Relaxed structures: LaCd4

In LaCd4, a fraction x of the Cd atoms was replaced by Mg. Every composition used one cell of 10 atoms with 8 of these sites, and the atoms and the lattice relaxed.

LaCd4 (Fmmm), relaxed in PBEsol (VASP):
{"group": "Fmmm", "cell": {"a": 6.267, "b": 6.277, "c": 12.533}, "sites": [["Cd", "8f", 0.25, 0.25, 0.25], ["Cd", "8i", 0, 0, 0.3916], ["La", "4a", 0, 0, 0]]}

LaCd4 (Fmmm), relaxed in r2SCAN+D3(BJ) (VASP):
{"group": "Fmmm", "cell": {"a": 6.319, "b": 6.326, "c": 12.556}, "sites": [["Cd", "8f", 0.25, 0.25, 0.25], ["Cd", "8i", 0, 0, 0.3912], ["La", "4a", 0, 0, 0]]}

La2Mg5Cd3 (C222), unstable to distortion according to a learned potential, relaxed in r2SCAN+D3(BJ) (VASP):
{"group": "C222", "cell": {"a": 6.332, "b": 12.703, "c": 6.376}, "sites": [["Cd", "2b", 0, 0.5, 0], ["Cd", "2c", 0, 0.5, 0.5], ["Cd", "2d", 0, 0, 0.5], ["La", "4k", 0.25, 0.25, 0.7567], ["Mg", "2a", 0, 0, 0], ["Mg", "8l", 0.2447, 0.3614, 0.2579]]}

LaMg4 (Fmmm), relaxed in PBEsol (VASP):
{"group": "Fmmm", "cell": {"a": 6.267, "b": 6.297, "c": 13.652}, "sites": [["La", "4a", 0, 0, 0], ["Mg", "8f", 0.25, 0.25, 0.25], ["Mg", "8i", 0, 0, 0.3959]]}
